Relaxed structures: CdHgTe2

In CdHgTe2, every Hg atom was replaced by Mg, Zn or Pb. Each began in the structure of CdHgTe2, and the atoms and the lattice relaxed within its symmetry.

CdMgTe2 (P-4m2), relaxed in PBEsol (Quantum ESPRESSO):
{"group": "P-4m2", "cell": {"a": 4.585, "c": 6.439}, "sites": [["Cd", "1a", 0, 0, 0], ["Mg", "1c", 0.5, 0.5, 0.5], ["Te", "2g", 0, 0.5, 0.2542]]}

CdPbTe2 (P-4m2), held on the lattice of CdHgTe2, relaxed in PBEsol (Quantum ESPRESSO):
{"group": "P-4m2", "cell": {"a": 4.613, "c": 6.497}, "sites": [["Cd", "1a", 0, 0, 0], ["Pb", "1c", 0.5, 0.5, 0.5], ["Te", "2g", 0, 0.5, 0.2161]]}
